Relaxed structures: In3P2As

In In3P2As, every P atom was replaced by N or Sb. Each began in the structure of In3P2As, and the atoms and the lattice relaxed within its symmetry.

In3N2As (I-4m2), relaxed in PBE:
{"group": "I-4m2", "cell": {"a": 3.831, "c": 16.252}, "sites": [["As", "2d", 0, 0.5, 0.75], ["In", "2b", 0, 0, 0.5], ["In", "4e", 0, 0, 0.1421], ["N", "4f", 0, 0.5, 0.0699]]}

In3Sb2As (I-4m2), relaxed in PBE:
{"group": "I-4m2", "cell": {"a": 4.595, "c": 19.399}, "sites": [["As", "2d", 0, 0.5, 0.75], ["In", "2b", 0, 0, 0.5], ["In", "4e", 0, 0, 0.174], ["Sb", "4f", 0, 0.5, 0.0869]]}
